Relaxed structures: Tl2TcF6

In Tl2TcF6, one Tl atom in 6 was replaced by Cd, Hg or Pb. All runs used one cell of 27 atoms, in which the atoms and the lattice relaxed.

Tl2TcF6 (P-3m1), relaxed in r2SCAN (VASP):
{"group": "P-3m1", "cell": {"a": 5.963, "c": 4.733}, "sites": [["F", "6i", 0.1572, 0.3144, 0.774], ["Tc", "1a", 0, 0, 0], ["Tl", "2d", "1/3", "2/3", 0.3004]]}

Tl2TcF6 (P-3m1), relaxed in PBEsol (VASP):
{"group": "P-3m1", "cell": {"a": 5.921, "c": 4.758}, "sites": [["F", "6i", 0.1578, 0.3156, 0.224], ["Tc", "1a", 0, 0, 0], ["Tl", "2d", "1/3", "2/3", 0.7023]]}

Tl2TcF6 (P-3m1), relaxed in LDA (SIESTA):
{"group": "P-3m1", "cell": {"a": 5.828, "c": 4.565}, "sites": [["F", "6i", 0.1605, 0.321, 0.7702], ["Tc", "1a", 0, 0, 0], ["Tl", "2d", "1/3", "2/3", 0.2862]]}

Cd substituting for Tl in Tl2TcF6 (P-3m1), 1 in 6, relaxed in r2SCAN (VASP) (doubtful: the result may have an error that comes from the set-up or the analysis):
{"group": "R3", "cell": {"a": 10.387, "c": 14.237}, "sites": [["Cd", "3a", 0, 0, 0.963], ["F", "9b", 0.0257, 0.1944, 0.4058], ["F", "9b", 0.0278, 0.1746, 0.0736], ["F", "9b", 0.0468, 0.208, 0.7239], ["F", "9b", 0.1512, 0.3498, 0.2517], ["F", "9b", 0.1702, 0.817, 0.9304], ["F", "9b", 0.1958, 0.4252, 0.582], ["Tc", "9b", 0.0073, 0.3236, 0.9951], ["Tl", "3a", 0, 0, 0.2472], ["Tl", "3a", 0, 0, 0.5695], ["Tl", "9b", 0.0043, 0.6577, 0.111]]}

Cd substituting for Tl in Tl2TcF6 (P-3m1), 1 in 6, relaxed in PBEsol (VASP) (doubtful: the result may have an error that comes from the set-up or the analysis):
{"group": "R3", "cell": {"a": 10.38, "c": 14.637}, "sites": [["Cd", "3a", 0, 0, 0.9696], ["F", "9b", 0.027, 0.1789, 0.0729], ["F", "9b", 0.0385, 0.2096, 0.4036], ["F", "9b", 0.059, 0.21, 0.7117], ["F", "9b", 0.1423, 0.3506, 0.2465], ["F", "9b", 0.166, 0.804, 0.939], ["F", "9b", 0.1904, 0.434, 0.5794], ["Tc", "9b", 0.0085, 0.3231, 0.9926], ["Tl", "3a", 0, 0, 0.2545], ["Tl", "3a", 0, 0, 0.5803], ["Tl", "9b", 0.0015, 0.6599, 0.1197]]}

Cd substituting for Tl in Tl2TcF6 (P-3m1), 1 in 6, relaxed in LDA (SIESTA) (doubtful: the result may have an error that comes from the set-up or the analysis):
{"group": "R3", "cell": {"a": 10.118, "c": 13.508}, "sites": [["Cd", "3a", 0, 0, 0.2797], ["F", "9b", 0.0193, 0.1886, 0.7452], ["F", "9b", 0.0218, 0.1693, 0.4068], ["F", "9b", 0.0324, 0.1921, 0.0669], ["F", "9b", 0.1577, 0.3448, 0.5874], ["F", "9b", 0.1667, 0.8217, 0.2592], ["F", "9b", 0.1912, 0.4064, 0.9155], ["Tc", "9b", 0.0044, 0.3255, 0.3307], ["Tl", "3a", 0, 0, 0.5792], ["Tl", "3a", 0, 0, 0.9085], ["Tl", "9b", 0.0013, 0.6591, 0.4324]]}

Hg substituting for Tl in Tl2TcF6 (P-3m1), 1 in 6, relaxed in r2SCAN (VASP):
{"group": "R3", "cell": {"a": 10.454, "c": 14.463}, "sites": [["F", "9b", 0.0025, 0.4964, 0.9233], ["F", "9b", 0.0075, 0.1977, 0.0752], ["F", "9b", 0.0078, 0.4796, 0.2574], ["F", "9b", 0.0147, 0.1793, 0.4071], ["F", "9b", 0.1602, 0.4846, 0.4033], ["F", "9b", 0.1647, 0.3543, 0.9262], ["Hg", "3a", 0, 0, 0.9076], ["Tc", "9b", 0.0064, 0.3462, 0.9987], ["Tl", "3a", 0, 0, 0.2212], ["Tl", "3a", 0, 0, 0.5595], ["Tl", "9b", 0.0074, 0.6971, 0.7792]]}

Hg substituting for Tl in Tl2TcF6 (P-3m1), 1 in 6, relaxed in PBEsol (VASP):
{"group": "R3", "cell": {"a": 10.406, "c": 14.981}, "sites": [["F", "9b", 0.0085, 0.2033, 0.0717], ["F", "9b", 0.0091, 0.4761, 0.2574], ["F", "9b", 0.0283, 0.1877, 0.4064], ["F", "9b", 0.1629, 0.4891, 0.4002], ["F", "9b", 0.1666, 0.3351, 0.2577], ["F", "9b", 0.1677, 0.3671, 0.9285], ["Hg", "3a", 0, 0, 0.9077], ["Tc", "9b", 0.0056, 0.3514, 0.9981], ["Tl", "3a", 0, 0, 0.2071], ["Tl", "3a", 0, 0, 0.5502], ["Tl", "9b", 0.0078, 0.7153, 0.7916]]}

Hg substituting for Tl in Tl2TcF6 (P-3m1), 1 in 6, relaxed in LDA (SIESTA):
{"group": "R3", "cell": {"a": 10.125, "c": 13.567}, "sites": [["F", "9b", 0.0015, 0.4982, 0.9235], ["F", "9b", 0.0027, 0.1775, 0.075], ["F", "9b", 0.0046, 0.1735, 0.411], ["F", "9b", 0.1562, 0.3368, 0.5891], ["F", "9b", 0.1588, 0.3353, 0.9229], ["F", "9b", 0.1625, 0.4928, 0.4084], ["Hg", "3a", 0, 0, 0.9132], ["Tc", "9b", 0.0019, 0.3376, 0.0002], ["Tl", "3a", 0, 0, 0.235], ["Tl", "3a", 0, 0, 0.5722], ["Tl", "9b", 0.0039, 0.6626, 0.4298]]}

Pb substituting for Tl in Tl2TcF6 (P-3m1), 1 in 6, relaxed in r2SCAN (VASP) (doubtful: two programs disagree under PBEsol):
{"group": "R3", "cell": {"a": 10.284, "c": 14.031}, "sites": [["F", "9b", 0.0079, 0.179, 0.7409], ["F", "9b", 0.0152, 0.4998, 0.5888], ["F", "9b", 0.1556, 0.4885, 0.0748], ["F", "9b", 0.1573, 0.0007, 0.068], ["F", "9b", 0.1597, 0.3352, 0.2579], ["F", "9b", 0.1731, 0.3542, 0.5883], ["Pb", "3a", 0, 0, 0.934], ["Tc", "9b", 0.0054, 0.3364, 0.6655], ["Tl", "3a", 0, 0, 0.2409], ["Tl", "3a", 0, 0, 0.5718], ["Tl", "9b", 0.0041, 0.6621, 0.1002]]}

Pb substituting for Tl in Tl2TcF6 (P-3m1), 1 in 6, relaxed in PBEsol (VASP) (doubtful: two programs disagree under PBEsol):
{"group": "R3", "cell": {"a": 10.209, "c": 14.147}, "sites": [["F", "9b", 0.0007, 0.49, 0.2575], ["F", "9b", 0.0048, 0.1764, 0.0725], ["F", "9b", 0.0208, 0.5053, 0.9231], ["F", "9b", 0.1578, 0.488, 0.4069], ["F", "9b", 0.1603, 0.003, 0.4018], ["F", "9b", 0.1736, 0.3529, 0.9224], ["Pb", "3a", 0, 0, 0.2684], ["Tc", "9b", 0.0061, 0.3377, 0.9983], ["Tl", "3a", 0, 0, 0.5771], ["Tl", "3a", 0, 0, 0.9079], ["Tl", "9b", 0.0019, 0.6583, 0.4331]]}

Pb substituting for Tl in Tl2TcF6 (P-3m1), 1 in 6, relaxed in LDA (SIESTA):
{"group": "R3", "cell": {"a": 10.025, "c": 13.481}, "sites": [["F", "9b", 0.0011, 0.1768, 0.7451], ["F", "9b", 0.0052, 0.1688, 0.0795], ["F", "9b", 0.0192, 0.5024, 0.9212], ["F", "9b", 0.1607, 0.0041, 0.4055], ["F", "9b", 0.1617, 0.3365, 0.5913], ["F", "9b", 0.1747, 0.8223, 0.9215], ["Pb", "3a", 0, 0, 0.242], ["Tc", "9b", 0.0072, 0.3347, 0.0012], ["Tl", "3a", 0, 0, 0.5749], ["Tl", "3a", 0, 0, 0.9064], ["Tl", "9b", 0.0079, 0.6695, 0.427]]}
